Relaxed structures: Ga5Al3As6Sb2

In Ga5Al3As6Sb2, one Sb atom in 4 (next to 1 Al and 3 Ga) was replaced by Se, Sn or Te. All runs used one cell of 32 atoms, in which the atoms and the lattice relaxed.

Ga5Al3As6Sb2 (Pm), relaxed in r2SCAN:
{"group": "Pm", "cell": {"a": 8.202, "b": 4.099, "c": 12.244, "beta": 109.56}, "sites": [["Al", "1a", 0.7453, 0, 0.499], ["Al", "1a", 0.9951, 0, 0.0147], ["Al", "1b", 0.3768, 0.5, 0.2457], ["As", "1a", 0.4402, 0, 0.3658], ["As", "1a", 0.6969, 0, 0.8799], ["As", "1a", 0.9325, 0, 0.3754], ["As", "1b", 0.0617, 0.5, 0.1344], ["As", "1b", 0.5677, 0.5, 0.1251], ["As", "1b", 0.8031, 0.5, 0.6207], ["Ga", "1a", 0.2467, 0, 0.4829], ["Ga", "1a", 0.5147, 0, 0.0035], ["Ga", "1b", 0.108, 0.5, 0.7416], ["Ga", "1b", 0.6393, 0.5, 0.7576], ["Ga", "1b", 0.8721, 0.5, 0.2546], ["Sb", "1a", 0.185, 0, 0.8791], ["Sb", "1b", 0.3149, 0.5, 0.6202]]}

Ga5Al3As6Sb2 (Pm), relaxed in r2SCAN+D3(BJ)-ATM:
{"group": "Pm", "cell": {"a": 8.171, "b": 4.083, "c": 12.196, "beta": 109.56}, "sites": [["Al", "1a", 0.7452, 0, 0.4991], ["Al", "1a", 0.9952, 0, 0.0149], ["Al", "1b", 0.3768, 0.5, 0.2456], ["As", "1a", 0.4404, 0, 0.3656], ["As", "1a", 0.697, 0, 0.8798], ["As", "1a", 0.9325, 0, 0.3755], ["As", "1b", 0.0616, 0.5, 0.1346], ["As", "1b", 0.5677, 0.5, 0.125], ["As", "1b", 0.8028, 0.5, 0.6206], ["Ga", "1a", 0.2468, 0, 0.4827], ["Ga", "1a", 0.5148, 0, 0.0034], ["Ga", "1b", 0.1078, 0.5, 0.7415], ["Ga", "1b", 0.6393, 0.5, 0.7576], ["Ga", "1b", 0.872, 0.5, 0.2548], ["Sb", "1a", 0.185, 0, 0.8792], ["Sb", "1b", 0.3149, 0.5, 0.6202]]}

Ga5Al3As6Sb2 (Pm), relaxed in HSE06:
{"group": "Pm", "cell": {"a": 8.207, "b": 4.102, "c": 12.28, "beta": 109.51}, "sites": [["Al", "1a", 0.745, 0, 0.4988], ["Al", "1a", 0.9955, 0, 0.0145], ["Al", "1b", 0.3769, 0.5, 0.2458], ["As", "1a", 0.4401, 0, 0.3659], ["As", "1a", 0.6971, 0, 0.88], ["As", "1a", 0.9324, 0, 0.3754], ["As", "1b", 0.0619, 0.5, 0.1342], ["As", "1b", 0.5675, 0.5, 0.1251], ["As", "1b", 0.803, 0.5, 0.6204], ["Ga", "1a", 0.2468, 0, 0.4832], ["Ga", "1a", 0.5142, 0, 0.0035], ["Ga", "1b", 0.108, 0.5, 0.7416], ["Ga", "1b", 0.6397, 0.5, 0.7576], ["Ga", "1b", 0.8721, 0.5, 0.2545], ["Sb", "1a", 0.1845, 0, 0.8789], ["Sb", "1b", 0.3153, 0.5, 0.6205]]}

Se substituting for Sb (next to 1 Al and 3 Ga) in Ga5Al3As6Sb2 (Pm), 1 in 4, relaxed in r2SCAN:
32
Lattice="0 -8.1932 0 8.2012 0 0.0064 -4.0916 -4.0966 11.4961" pbc="T T T"
Ga 4.216 -4.097 0.048
Ga 4.218 -8.193 0.062
Al 8.153 -4.097 0.106
Al 8.094 -8.193 0.191
As 4.123 -6.135 1.436
As 4.123 -2.058 1.436
As -0.012 -6.117 1.515
As -0.012 -2.076 1.515
Al 2.086 -6.127 2.845
Al 2.086 -2.067 2.845
Ga 6.117 -6.115 2.902
Ga 6.117 -2.079 2.902
As 2.114 -8.193 4.2
As 6.112 -8.193 4.266
As 2.097 -4.097 4.262
As 6.104 -4.097 4.321
Ga 0.033 -8.193 5.518
Ga 0.003 -4.097 5.603
Al 4.084 -8.193 5.707
Al 4.089 -4.097 5.759
As 4.053 -10.22 7.144
As 4.053 -6.167 7.144
Sb 0.033 -10.204 7.159
Sb 0.033 -6.183 7.159
Ga -2.163 -10.23 8.55
Ga -2.163 -6.156 8.55
Ga 2.148 -10.248 8.716
Ga 2.148 -6.139 8.716
Se -2.117 -8.193 10.109
As 2.13 -8.193 10.099
Sb -2.081 -4.097 10.142
As 2.118 -4.097 10.127

Se substituting for Sb (next to 1 Al and 3 Ga) in Ga5Al3As6Sb2 (Pm), 1 in 4, relaxed in PBEsol:
32
Lattice="0 -8.1835 0 8.1883 0 0.0038 -4.0888 -4.0918 11.4683" pbc="T T T"
Ga 4.207 -4.092 0.044
Ga 4.214 -8.184 0.056
Al 8.143 -4.092 0.101
Al 8.079 -8.184 0.194
As 4.114 -6.129 1.426
As 4.114 -2.055 1.426
As -0.016 -6.107 1.516
As -0.016 -2.076 1.516
Al 2.082 -6.116 2.838
Al 2.082 -2.067 2.838
Ga 6.102 -6.102 2.891
Ga 6.102 -2.081 2.891
As 2.111 -8.183 4.186
As 6.099 -8.183 4.243
As 2.092 -4.092 4.26
As 6.092 -4.092 4.311
Ga 0.031 -8.184 5.495
Ga -0.001 -4.092 5.593
Al 4.078 -8.184 5.69
Al 4.083 -4.092 5.753
Sb 0.032 -10.188 7.138
As 4.045 -10.204 7.129
Sb 0.032 -6.179 7.138
As 4.045 -6.163 7.129
Ga -2.157 -10.215 8.533
Ga -2.157 -6.152 8.533
Ga 2.141 -10.235 8.692
Ga 2.141 -6.132 8.692
Se -2.102 -8.183 10.084
As 2.117 -8.183 10.067
Sb -2.081 -4.092 10.121
As 2.112 -4.092 10.095

Se substituting for Sb (next to 1 Al and 3 Ga) in Ga5Al3As6Sb2 (Pm), 1 in 4, relaxed in r2SCAN+D3(BJ)-ATM:
32
Lattice="0 -8.157 0 8.1747 0 0.0089 -4.0748 -4.0785 11.4395" pbc="T T T"
Ga 4.201 -4.079 0.039
Ga 4.206 -8.157 0.061
Al 8.127 -4.079 0.11
Al 8.067 -8.157 0.197
As 4.111 -6.106 1.428
As 4.111 -2.051 1.428
As -0.013 -6.089 1.511
As -0.013 -2.068 1.511
Al 2.081 -6.098 2.83
Al 2.081 -2.059 2.83
Ga 6.096 -6.087 2.89
Ga 6.096 -2.07 2.89
As 2.112 -8.157 4.177
As 6.093 -8.157 4.247
As 2.093 -4.079 4.243
As 6.085 -4.079 4.305
Ga 0.036 -8.157 5.487
Ga 0.005 -4.079 5.576
Al 4.072 -8.157 5.681
Al 4.076 -4.079 5.735
Sb 0.035 -10.157 7.126
As 4.041 -10.174 7.112
Sb 0.035 -6.157 7.126
As 4.041 -6.14 7.112
Ga -2.155 -10.183 8.509
Ga -2.155 -6.131 8.509
Ga 2.143 -10.202 8.675
Ga 2.143 -6.112 8.675
Se -2.106 -8.157 10.063
As 2.13 -8.157 10.051
Sb -2.071 -4.079 10.095
As 2.117 -4.079 10.078

Se substituting for Sb (next to 1 Al and 3 Ga) in Ga5Al3As6Sb2 (Pm), 1 in 4, relaxed in HSE06:
32
Lattice="0 -8.1946 0 8.2 0 0.0112 -4.0843 -4.0973 11.5452" pbc="T T T"
Ga 4.215 -8.195 0.057
Ga 4.211 -4.097 0.059
Al 8.156 -4.097 0.11
Al 8.097 -8.195 0.196
As 4.124 -6.141 1.447
As 4.124 -2.053 1.447
As -0.01 -6.118 1.519
As -0.01 -2.076 1.519
Al 2.086 -6.131 2.859
Ga 6.119 -6.117 2.921
Al 2.086 -2.064 2.859
Ga 6.119 -2.077 2.921
As 2.113 -8.195 4.224
As 6.118 -8.195 4.295
As 2.102 -4.097 4.275
As 6.107 -4.097 4.345
Ga 0.037 -8.195 5.559
Ga 0.012 -4.097 5.627
Al 4.085 -8.195 5.734
Al 4.087 -4.097 5.782
Sb 0.039 -10.211 7.195
As 4.051 -10.223 7.173
Sb 0.039 -6.178 7.195
As 4.051 -6.166 7.173
Ga -2.163 -10.235 8.582
Ga -2.163 -6.154 8.582
Ga 2.152 -10.249 8.758
Ga 2.152 -6.14 8.758
Se -2.105 -8.195 10.147
As 2.134 -8.195 10.151
Sb -2.079 -4.097 10.183
As 2.13 -4.097 10.173

Sn substituting for Sb (next to 1 Al and 3 Ga) in Ga5Al3As6Sb2 (Pm), 1 in 4, relaxed in r2SCAN:
32
Lattice="0 -8.1204 0 8.188 0 0.0046 -4.0875 -4.0602 11.6629" pbc="T T T"
Ga 4.206 -8.12 0.048
Ga 4.187 -4.06 0.044
Al 8.092 -8.12 0.17
Al 8.087 -4.06 0.208
As 4.155 -6.093 1.471
As 4.155 -2.028 1.471
As -0.054 -6.102 1.582
As -0.054 -2.019 1.582
Al 2.085 -6.097 2.852
Al 2.085 -2.023 2.852
Ga 6.1 -6.109 2.989
Ga 6.1 -2.011 2.989
As 2.111 -4.06 4.242
As 2.11 -8.12 4.268
As 6.102 -8.12 4.42
As 6.099 -4.06 4.379
Ga 0.06 -8.12 5.637
Ga 0.053 -4.06 5.598
Al 4.049 -8.12 5.826
Al 4.05 -4.06 5.798
Sb 0.048 -10.165 7.243
As 4.021 -10.163 7.23
Sb 0.048 -6.075 7.243
As 4.021 -6.078 7.23
Ga -2.159 -10.104 8.606
Ga -2.159 -6.137 8.606
Ga 2.143 -10.15 8.849
Ga 2.143 -6.091 8.849
Sb -2.07 -4.06 10.24
Sn -2.082 -8.12 10.292
As 2.124 -8.12 10.271
As 2.115 -4.06 10.272

Sn substituting for Sb (next to 1 Al and 3 Ga) in Ga5Al3As6Sb2 (Pm), 1 in 4, relaxed in PBEsol:
32
Lattice="0 -8.1052 0 8.1743 0 0.0039 -4.0815 -4.0526 11.6371" pbc="T T T"
Ga 4.2 -8.105 0.043
Ga 4.187 -4.053 0.039
Al 8.083 -8.105 0.168
Al 8.073 -4.053 0.21
As 4.152 -6.081 1.461
As 4.152 -2.024 1.461
As -0.062 -6.092 1.583
As -0.062 -2.013 1.583
Al 2.082 -6.086 2.836
Al 2.082 -2.019 2.836
Ga 6.084 -6.101 2.988
Ga 6.084 -2.004 2.988
As 2.109 -4.053 4.227
As 2.109 -8.105 4.255
As 6.093 -8.105 4.42
As 6.088 -4.053 4.37
Ga 0.066 -8.105 5.626
Ga 0.057 -4.053 5.581
Al 4.039 -8.105 5.817
Al 4.041 -4.053 5.784
Sb 0.049 -10.149 7.229
As 4.009 -10.145 7.218
Sb 0.049 -6.061 7.229
As 4.009 -6.065 7.218
Ga -2.157 -10.08 8.589
Ga -2.157 -6.13 8.589
Ga 2.137 -10.132 8.83
Ga 2.137 -6.079 8.83
As 2.121 -8.105 10.244
Sb -2.064 -4.053 10.213
As 2.11 -4.053 10.246
Sn -2.078 -8.105 10.276

Sn substituting for Sb (next to 1 Al and 3 Ga) in Ga5Al3As6Sb2 (Pm), 1 in 4, relaxed in r2SCAN+D3(BJ)-ATM:
32
Lattice="0 -8.0888 0 8.1552 0 0.0048 -4.0708 -4.0444 11.6166" pbc="T T T"
Ga 4.19 -8.089 0.046
Ga 4.173 -4.044 0.044
Al 8.06 -8.089 0.171
Al 8.055 -4.044 0.21
As 4.14 -6.069 1.464
As 4.14 -2.02 1.464
As -0.055 -6.079 1.578
As -0.055 -2.01 1.578
Al 2.077 -6.074 2.838
Al 2.077 -2.015 2.838
Ga 6.075 -6.086 2.979
Ga 6.075 -2.003 2.979
As 2.104 -8.089 4.25
As 2.104 -4.044 4.224
As 6.077 -8.089 4.406
As 6.073 -4.044 4.363
Ga 0.062 -8.089 5.613
Ga 0.054 -4.044 5.574
Al 4.032 -8.089 5.804
Al 4.033 -4.044 5.775
Sb 0.049 -10.126 7.215
As 4.003 -10.123 7.201
Sb 0.049 -6.051 7.215
As 4.003 -6.054 7.201
Ga -2.152 -10.064 8.572
Ga -2.152 -6.113 8.572
Ga 2.134 -10.111 8.814
Ga 2.134 -6.067 8.814
As 2.118 -8.089 10.23
Sb -2.061 -4.044 10.199
As 2.108 -4.044 10.23
Sn -2.073 -8.089 10.252

Sn substituting for Sb (next to 1 Al and 3 Ga) in Ga5Al3As6Sb2 (Pm), 1 in 4, relaxed in HSE06:
32
Lattice="0 -8.1436 0 8.1755 0 0.0051 -4.0804 -4.0718 11.7095" pbc="T T T"
Ga 4.195 -8.144 0.047
Ga 4.182 -4.072 0.064
Al 8.085 -8.144 0.169
Al 8.076 -4.072 0.223
As 4.147 -6.114 1.478
As 4.147 -2.03 1.478
As -0.051 -6.122 1.587
As -0.051 -2.021 1.587
Al 2.083 -6.116 2.867
Al 2.083 -2.028 2.867
Ga 6.091 -6.126 3.007
Ga 6.091 -2.017 3.007
As 2.106 -8.144 4.285
As 2.107 -4.072 4.256
As 6.092 -8.144 4.44
As 6.09 -4.072 4.398
Ga 0.057 -4.072 5.63
Ga 0.061 -8.144 5.669
Al 4.041 -8.144 5.848
Al 4.041 -4.072 5.816
Sb 0.053 -10.194 7.268
As 4.011 -10.193 7.251
Sb 0.053 -6.093 7.268
As 4.011 -6.094 7.251
Ga -2.158 -10.139 8.636
Ga -2.158 -6.148 8.636
Ga 2.141 -10.182 8.883
Ga 2.141 -6.105 8.883
Sn -2.081 -8.144 10.319
As 2.126 -8.144 10.309
Sb -2.07 -4.072 10.279
As 2.114 -4.072 10.313

Te substituting for Sb (next to 1 Al and 3 Ga) in Ga5Al3As6Sb2 (Pm), 1 in 4, relaxed in r2SCAN:
32
Lattice="0 -8.2411 0 8.2283 0 0.0022 -4.111 -4.1206 11.5537" pbc="T T T"
Ga 4.235 -8.241 0.055
Ga 4.312 -4.121 0.137
Al 8.115 -8.241 0.185
Al 8.086 -4.121 0.2
As -0.031 -6.177 1.549
As 4.146 -6.194 1.459
As -0.031 -2.064 1.549
As 4.146 -2.047 1.459
Al 2.09 -6.176 2.85
Ga 6.129 -6.168 2.949
Al 2.09 -2.065 2.85
Ga 6.129 -2.073 2.949
As 2.112 -8.241 4.22
As 2.108 -4.121 4.238
As 6.124 -8.241 4.317
As 6.122 -4.121 4.343
Ga 0.032 -8.241 5.557
Ga 0.028 -4.121 5.589
Al 4.081 -8.241 5.74
Al 4.08 -4.121 5.758
Sb 0.059 -10.286 7.163
As 4.038 -10.293 7.153
Sb 0.059 -6.196 7.163
As 4.038 -6.19 7.153
Ga -2.166 -10.383 8.501
Ga -2.166 -6.099 8.501
Ga 2.151 -10.313 8.768
Ga 2.151 -6.169 8.768
Te -2.088 -8.241 10.147
As 2.122 -8.241 10.153
Sb -2.095 -4.121 10.191
As 2.119 -4.121 10.175

Te substituting for Sb (next to 1 Al and 3 Ga) in Ga5Al3As6Sb2 (Pm), 1 in 4, relaxed in PBEsol:
32
Lattice="0 -8.2268 0 8.2163 0 0.0016 -4.1059 -4.1134 11.5219" pbc="T T T"
Ga 4.232 -8.227 0.051
Ga 4.304 -4.113 0.127
Al 8.101 -8.227 0.189
Al 8.075 -4.113 0.198
As 4.142 -6.183 1.449
As 4.142 -2.044 1.449
As -0.036 -6.166 1.552
As -0.036 -2.061 1.552
Al 2.089 -6.164 2.84
Al 2.089 -2.063 2.84
Ga 6.116 -6.154 2.941
Ga 6.116 -2.073 2.941
As 2.111 -8.227 4.206
As 2.106 -4.113 4.23
As 6.115 -8.227 4.302
As 6.112 -4.113 4.334
Ga 0.034 -8.227 5.536
Ga 0.028 -4.113 5.574
Al 4.076 -8.227 5.724
Al 4.075 -4.113 5.749
Sb 0.06 -10.266 7.142
As 4.029 -10.273 7.137
Sb 0.06 -6.188 7.142
As 4.029 -6.181 7.137
Ga -2.162 -10.365 8.481
Ga -2.162 -6.089 8.481
Ga 2.146 -10.295 8.742
Ga 2.146 -6.158 8.742
Te -2.082 -8.227 10.12
As 2.118 -8.227 10.116
As 2.115 -4.113 10.141
Sb -2.092 -4.113 10.169

Te substituting for Sb (next to 1 Al and 3 Ga) in Ga5Al3As6Sb2 (Pm), 1 in 4, relaxed in r2SCAN+D3(BJ)-ATM:
32
Lattice="0 -8.2097 0 8.198 0 0.0008 -4.0979 -4.1048 11.4965" pbc="T T T"
Ga 4.221 -8.21 0.054
Ga 4.297 -4.105 0.131
Al 8.083 -8.21 0.187
Al 8.057 -4.105 0.199
As 4.131 -6.169 1.448
As 4.131 -2.041 1.448
As -0.034 -6.153 1.545
As -0.034 -2.057 1.545
Al 2.083 -6.151 2.833
Al 2.083 -2.058 2.833
Ga 6.104 -6.144 2.935
Ga 6.104 -2.066 2.935
As 2.106 -8.21 4.195
As 2.102 -4.105 4.215
As 6.099 -8.21 4.295
As 6.096 -4.105 4.322
Ga 0.033 -8.21 5.525
Ga 0.028 -4.105 5.558
Al 4.065 -8.21 5.711
Al 4.063 -4.105 5.731
As 4.021 -10.253 7.118
Sb 0.059 -10.246 7.127
Sb 0.059 -6.173 7.127
As 4.021 -6.166 7.118
Ga -2.158 -10.343 8.46
Ga -2.158 -6.076 8.46
Ga 2.143 -10.274 8.723
Ga 2.143 -6.145 8.723
Te -2.082 -8.21 10.1
As 2.115 -8.21 10.098
Sb -2.09 -4.105 10.144
As 2.109 -4.105 10.121

Te substituting for Sb (next to 1 Al and 3 Ga) in Ga5Al3As6Sb2 (Pm), 1 in 4, relaxed in HSE06:
32
Lattice="0 -8.227 0 8.2357 0 -0.0041 -4.1236 -4.1135 11.6133" pbc="T T T"
Ga 4.234 -8.227 0.046
Ga 4.307 -4.113 0.128
Al 8.123 -8.227 0.176
Al 8.101 -4.113 0.192
As 4.144 -6.184 1.466
As 4.144 -2.043 1.466
As -0.032 -6.168 1.556
As -0.032 -2.059 1.556
Al 2.09 -6.164 2.863
Al 2.09 -2.063 2.863
Ga 6.133 -6.16 2.958
Ga 6.133 -2.067 2.958
As 2.11 -8.227 4.241
As 6.127 -8.227 4.342
As 2.106 -4.113 4.257
As 6.123 -4.113 4.361
Ga 0.031 -8.227 5.592
Ga 0.027 -4.113 5.62
Al 4.082 -8.227 5.759
Al 4.078 -4.113 5.776
Sb 0.056 -10.27 7.206
As 4.037 -10.276 7.181
Sb 0.056 -6.184 7.206
As 4.037 -6.178 7.181
Ga -2.173 -10.364 8.543
Ga -2.173 -6.089 8.543
Ga 2.154 -10.296 8.806
Ga 2.154 -6.157 8.806
Te -2.104 -8.227 10.202
As 2.118 -8.227 10.204
Sb -2.112 -4.113 10.241
As 2.113 -4.113 10.223
